Relaxed structures: IrSnSe

In IrSnSe, every Se atom was replaced by S or Te. Each began in the structure of IrSnSe, and the atoms and the lattice relaxed within its symmetry.

IrSnS (P21/c), relaxed in r2SCAN:
{"group": "P2_1/c", "cell": {"a": 6.259, "b": 6.2, "c": 6.274, "beta": 111.55}, "sites": [["Ir", "4e", 0.2976, 0.0138, 0.8055], ["S", "4e", 0.3519, 0.1307, 0.1832], ["Sn", "4e", 0.1464, 0.6327, 0.8742]]}

IrSnTe (P21/c), relaxed in r2SCAN:
{"group": "P2_1/c", "cell": {"a": 6.702, "b": 6.607, "c": 6.752, "beta": 114.34}, "sites": [["Ir", "4e", 0.2786, 0.0006, 0.796], ["Sn", "4e", 0.1376, 0.6453, 0.8852], ["Te", "4e", 0.3456, 0.1308, 0.1844]]}

IrSnTe (P21/c), relaxed in PBEsol:
{"group": "P2_1/c", "cell": {"a": 6.664, "b": 6.571, "c": 6.711, "beta": 114.7}, "sites": [["Ir", "4e", 0.2804, 0.0011, 0.7982], ["Sn", "4e", 0.1371, 0.647, 0.8862], ["Te", "4e", 0.3455, 0.1306, 0.1874]]}

IrSnTe (P21/c), relaxed in HSE06:
{"group": "P2_1/c", "cell": {"a": 6.661, "b": 6.574, "c": 6.71, "beta": 114.57}, "sites": [["Ir", "4e", 0.2805, 0.0014, 0.7979], ["Sn", "4e", 0.1378, 0.6457, 0.8856], ["Te", "4e", 0.3459, 0.1305, 0.1861]]}

IrSnTe (P21/c), held on the lattice of IrSnSe, relaxed in r2SCAN:
{"group": "P2_1/c", "cell": {"a": 6.438, "b": 6.377, "c": 6.474, "beta": 113.09}, "sites": [["Ir", "4e", 0.2796, 0.0015, 0.8023], ["Sn", "4e", 0.1356, 0.6475, 0.8905], ["Te", "4e", 0.345, 0.1277, 0.1957]]}

IrSnTe (P21/c), held on the lattice of IrSnSe, relaxed in PBEsol:
{"group": "P2_1/c", "cell": {"a": 6.407, "b": 6.343, "c": 6.436, "beta": 113.31}, "sites": [["Ir", "4e", 0.2809, 0.0022, 0.8047], ["Sn", "4e", 0.1343, 0.6497, 0.8924], ["Te", "4e", 0.3457, 0.1263, 0.2002]]}

IrSnTe (P21/c), held on the lattice of IrSnSe, relaxed in HSE06:
{"group": "P2_1/c", "cell": {"a": 6.399, "b": 6.348, "c": 6.431, "beta": 113.09}, "sites": [["Ir", "4e", 0.2809, 0.0021, 0.8043], ["Sn", "4e", 0.1354, 0.6479, 0.8914], ["Te", "4e", 0.3456, 0.1273, 0.198]]}
